Relaxed structures: Nb2RuTe4

The outermost plane of Te on both faces of a (110) film of Nb2RuTe4 was replaced by S or Se. The film has 21 atoms in its cell. They relaxed, at the in-plane lattice that an earlier step gave it.

A (110) film of Nb2RuTe4, about 11 Å thick (on the ordered crystal's own axes), relaxed in PBEsol:
21
Lattice="6.6741 -0.0019 0 -3.0528 6.5703 0 0 0 22.6389" pbc="T T F"
Te -2.032 5.689 6.563
Te 2.173 2.468 6.934
Nb 0.395 4.378 7.461
Ru 0.176 1.119 8.109
Te 4.336 0.224 8.181
Nb 2.952 4.644 8.63
Te -1.188 3.156 9.153
Te -1.994 6.455 10.129
Nb 0.566 5.241 10.373
Te 2.32 3.21 10.887
Ru -0.001 2.057 11.319
Te 4.353 0.902 11.751
Nb 3.054 5.442 12.266
Te -1.06 4.229 12.51
Te 1.187 0.959 13.486
Nb 0.668 6.038 14.009
Ru -0.177 2.996 14.53
Te 2.337 3.889 14.458
Nb 3.225 6.304 15.178
Te 4.5 1.644 15.705
Te -1.022 4.996 16.076

A (110) film of Nb2RuTe4, about 11 Å thick (on the ordered crystal's own axes), relaxed in r2SCAN:
21
Lattice="6.6741 -0.0019 0 -3.0528 6.5703 0 0 0 22.6389" pbc="T T F"
Te -2.088 5.485 6.25
Te 2.087 2.435 6.634
Nb 0.22 4.22 7.337
Ru 0.094 0.973 7.659
Te 4.26 0.105 7.861
Nb 2.907 4.555 8.43
Te -1.205 2.895 9.116
Te -2.108 6.544 9.901
Nb 0.478 5.149 10.028
Te 2.322 3.369 10.92
Ru -0.001 2.057 11.319
Te 4.351 0.744 11.719
Nb 3.142 5.534 12.611
Te -0.946 4.141 12.737
Te 1.203 1.219 13.523
Nb 0.713 6.127 14.209
Te 2.413 4.007 14.777
Ru -0.095 3.141 14.98
Nb 3.401 6.463 15.302
Te 4.586 1.677 16.004
Te -0.966 5.199 16.389

A (110) film of Nb2RuTe4, about 11 Å thick (on the ordered crystal's own axes), with S for the outermost Te, relaxed in PBEsol:
21
Lattice="6.6741 -0.0019 0 -3.0528 6.5703 0 0 0 22.5183" pbc="T T F"
S -2.028 5.514 6.56
Te 1.99 2.498 6.785
Nb -0.142 4.182 7.328
Ru 0.115 0.832 7.604
Te 1.252 6.456 7.706
Nb 3.288 4.518 8.345
Te 5.374 2.605 9.08
Nb 0.26 4.969 9.851
Te -2.085 6.564 9.898
Te 2.352 3.524 10.857
Ru -0.001 2.057 11.259
Te 4.321 0.588 11.661
Te -0.969 4.121 12.62
Nb 3.36 5.714 12.667
Te 1.299 1.508 13.438
Nb 0.332 6.164 14.173
Te 2.368 4.227 14.812
Ru -0.116 3.282 14.915
Nb -2.912 6.503 15.191
Te 4.683 1.614 15.734
S -1.026 5.171 15.958

A (110) film of Nb2RuTe4, about 11 Å thick (on the ordered crystal's own axes), with S for the outermost Te, relaxed in r2SCAN:
21
Lattice="6.6741 -0.0019 0 -3.0528 6.5703 0 0 0 22.5183" pbc="T T F"
Te 1.969 2.559 6.55
S -2.089 5.516 6.573
Nb -0.016 4.3 7.265
Ru 0.088 0.895 7.556
Te 4.226 0.121 7.699
Nb 2.949 4.591 8.297
Te -1.208 2.809 9.065
Te -2.117 6.543 9.839
Nb 0.451 5.144 9.854
Te 2.319 3.423 10.815
Ru -0.001 2.057 11.259
Te 4.354 0.689 11.703
Te -0.936 4.142 12.679
Nb 3.169 5.539 12.664
Te 1.207 1.305 13.453
Nb 0.671 6.092 14.221
Te 2.447 3.992 14.82
Ru -0.089 3.219 14.963
Nb 3.636 6.383 15.253
S -0.965 5.169 15.946
Te 4.704 1.553 15.968

A (110) film of Nb2RuTe4, about 11 Å thick (on the ordered crystal's own axes), with Se for the outermost Te, relaxed in PBEsol:
21
Lattice="6.6741 -0.0019 0 -3.0528 6.5703 0 0 0 22.5183" pbc="T T F"
Se -2.031 5.553 6.607
Te 2.076 2.498 6.786
Nb 0.149 4.308 7.399
Ru 0.115 0.98 7.752
Te 4.271 0.144 7.93
Nb 2.959 4.612 8.467
Te -1.225 2.911 9.117
Te -2.064 6.517 9.951
Nb 0.514 5.183 10.111
Te 2.321 3.307 10.843
Ru -0.001 2.057 11.259
Te 4.352 0.805 11.675
Nb 3.106 5.5 12.407
Te -0.99 4.167 12.567
Te 1.224 1.203 13.401
Nb 0.661 6.071 14.051
Te 2.402 3.969 14.589
Ru -0.116 3.134 14.766
Nb 3.471 6.375 15.12
Te 4.597 1.614 15.733
Se -1.023 5.131 15.911

A (110) film of Nb2RuTe4, about 11 Å thick (on the ordered crystal's own axes), with Se for the outermost Te, relaxed in r2SCAN:
21
Lattice="6.6741 -0.0019 0 -3.0528 6.5703 0 0 0 22.5183" pbc="T T F"
Se -2.085 5.498 6.415
Te 2.025 2.512 6.561
Nb 0.09 4.268 7.269
Ru 0.088 0.941 7.572
Te 4.24 0.12 7.742
Nb 2.925 4.582 8.327
Te -1.205 2.847 9.064
Te -2.113 6.546 9.834
Nb 0.467 5.149 9.898
Te 2.32 3.399 10.833
Ru -0.001 2.057 11.259
Te 4.353 0.713 11.686
Nb 3.153 5.534 12.62
Te -0.941 4.138 12.684
Te 1.204 1.267 13.455
Nb 0.695 6.101 14.191
Te 2.433 3.992 14.776
Ru -0.089 3.173 14.946
Nb 3.53 6.415 15.25
Te 4.647 1.601 15.958
Se -0.969 5.187 16.104
